Relaxed structures: MgAg8Sn2

Films of MgAg8Sn2 with (110) faces were cut to different thicknesses. Each has the bulk's composition, and bare surfaces. Indices refer to the conventional cell of the ordered crystal (C2/m). The in-plane lattice was held at the bulk's, and all atoms relaxed.

MgAg8Sn2 (C2/m), relaxed in PBEsol:
{"group": "C2/m", "cell": {"a": 15.192, "b": 4.102, "c": 6.604, "beta": 105.71}, "sites": [["Ag", "4i", 0.043, 0.5, 0.7316], ["Ag", "4i", 0.0864, 0, 0.4531], ["Ag", "4i", 0.1326, 0.5, 0.1822], ["Ag", "4i", 0.1779, 0, 0.9162], ["Mg", "2a", 0, 0, 0], ["Sn", "4i", 0.2218, 0.5, 0.6509]]}

The (110) surface of MgAg8Sn2 (C2/m), 3.9 Å film, relaxed in r2SCAN:
11
Lattice="6.6601 0.0075 0 -2.0646 7.695 0 0 0 16.61" pbc="T T F"
Sn 2.732 3.138 6.618
Ag 5.515 3.402 7.012
Ag 4.595 0.756 7.395
Ag 0.765 1.425 7.452
Ag 2.076 5.665 7.638
Mg 4.594 6.58 8.305
Ag 0.452 7.488 8.972
Ag 3.828 4.033 9.158
Ag -0.002 4.702 9.215
Ag 5.738 2.063 9.598
Sn 1.861 2.32 9.992

The (110) surface of MgAg8Sn2 (C2/m), 3.9 Å film, relaxed in PBEsol:
11
Lattice="6.6036 -0.0007 0 -2.0563 7.595 0 0 0 16.61" pbc="T T F"
Sn 2.752 3.069 6.641
Ag 5.493 3.402 7.064
Ag 4.542 0.745 7.339
Ag 0.748 1.409 7.417
Ag 2.041 5.56 7.678
Mg 4.547 6.487 8.305
Ag 0.45 7.415 8.932
Ag 3.8 3.971 9.193
Ag 0.005 4.635 9.271
Ag 5.658 1.977 9.546
Sn 1.795 2.311 9.969

The (110) surface of MgAg8Sn2 (C2/m), 7.9 Å film, relaxed in r2SCAN:
22
Lattice="6.6601 0.0075 0 -2.0646 7.695 0 0 0 20.559" pbc="T T F"
Ag 4.692 0.263 6.761
Sn 3.29 2.888 6.892
Ag 0.642 1.363 7.031
Ag -0.814 3.892 7.683
Ag 1.878 5.391 7.889
Mg 4.607 6.506 8.212
Ag 2.621 0.108 8.623
Ag 5.301 1.454 9.124
Sn 1.321 2.893 9.321
Ag 3.915 4.145 9.745
Ag -0.108 5.414 10.069
Ag 2.635 6.616 10.49
Ag 0.677 0.191 10.814
Sn 3.271 1.443 11.238
Ag -0.709 2.882 11.435
Ag 1.971 4.228 11.936
Mg 4.58 5.532 12.347
Ag 0.65 6.64 12.67
Ag 5.406 0.444 12.876
Ag 3.95 2.973 13.528
Sn 1.301 1.448 13.667
Ag -0.1 4.073 13.798

The (110) surface of MgAg8Sn2 (C2/m), 7.9 Å film, relaxed in PBEsol:
22
Lattice="6.6036 -0.0007 0 -2.0563 7.595 0 0 0 20.559" pbc="T T F"
Ag 4.681 0.207 6.774
Sn 3.296 2.761 6.956
Ag 0.635 1.389 7.064
Ag -0.795 3.861 7.697
Ag 1.874 5.281 7.928
Mg 4.571 6.427 8.25
Ag 2.611 0.107 8.622
Ag 5.249 1.424 9.122
Sn 1.266 2.866 9.363
Ag 3.883 4.049 9.75
Ag -0.111 5.359 10.084
Ag 2.602 6.508 10.475
Ag 0.665 0.223 10.809
Sn 3.282 1.406 11.196
Ag -0.701 2.849 11.437
Ag 1.936 4.165 11.937
Mg 4.524 5.44 12.309
Ag 0.617 6.586 12.631
Ag 5.343 0.411 12.862
Ag 3.912 2.884 13.495
Sn 1.251 1.512 13.603
Ag -0.133 4.065 13.785

The (110) surface of MgAg8Sn2 (C2/m), 11.8 Å film, relaxed in r2SCAN:
33
Lattice="6.6601 0.0075 0 -2.0646 7.695 0 0 0 24.508" pbc="T T F"
Ag 4.673 0.301 6.72
Sn 3.237 2.932 6.829
Ag 0.647 1.407 6.983
Ag -0.824 3.937 7.633
Ag 1.852 5.403 7.842
Mg 4.581 6.532 8.167
Ag 2.608 0.122 8.593
Ag 5.342 1.5 9.066
Sn 1.317 2.889 9.331
Ag 3.895 4.147 9.692
Ag -0.133 5.427 10.041
Ag 2.632 6.638 10.421
Ag 0.647 0.207 10.779
Sn 3.432 1.457 11.182
Ag -0.772 2.967 11.513
Ag 1.933 4.254 11.903
Mg 4.593 5.458 12.254
Ag 0.593 6.655 12.605
Ag 5.362 0.247 12.995
Sn 1.158 1.756 13.326
Ag 3.944 3.006 13.729
Ag -0.106 4.271 14.087
Ag 2.659 5.481 14.467
Ag -1.369 6.761 14.816
Sn 3.273 0.324 15.177
Ag 5.908 1.721 15.442
Ag 1.983 3.091 15.915
Mg 4.605 4.384 16.341
Ag 0.674 5.506 16.666
Ag 3.35 6.972 16.875
Ag 3.943 1.806 17.525
Sn 1.353 0.282 17.679
Ag -0.083 2.913 17.788

The (110) surface of MgAg8Sn2 (C2/m), 11.8 Å film, relaxed in PBEsol:
33
Lattice="6.6036 -0.0007 0 -2.0563 7.595 0 0 0 24.508" pbc="T T F"
Ag 4.662 0.225 6.762
Ag 0.635 1.419 7.041
Sn 3.238 2.796 6.956
Ag -0.8 3.898 7.677
Ag 1.842 5.287 7.902
Mg 4.546 6.442 8.218
Ag 2.599 0.125 8.619
Ag 5.274 1.473 9.087
Sn 1.251 2.863 9.402
Ag 3.861 4.06 9.721
Ag -0.136 5.368 10.075
Ag 2.597 6.53 10.431
Ag 0.633 0.229 10.791
Sn 3.409 1.422 11.184
Ag -0.767 2.921 11.533
Ag 1.92 4.184 11.916
Mg 4.547 5.38 12.254
Ag 0.572 6.577 12.592
Ag 5.314 0.245 12.975
Sn 1.139 1.743 13.324
Ag 3.914 2.937 13.717
Ag -0.105 4.23 14.077
Ag 2.627 5.392 14.433
Ag -1.37 6.7 14.787
Sn 3.297 0.302 15.106
Ag 5.877 1.692 15.421
Ag 1.949 3.04 15.889
Mg 4.549 4.317 16.29
Ag 0.65 5.473 16.606
Ag 3.291 6.862 16.831
Ag 3.912 1.746 17.467
Sn 1.309 0.369 17.552
Ag -0.115 2.94 17.746
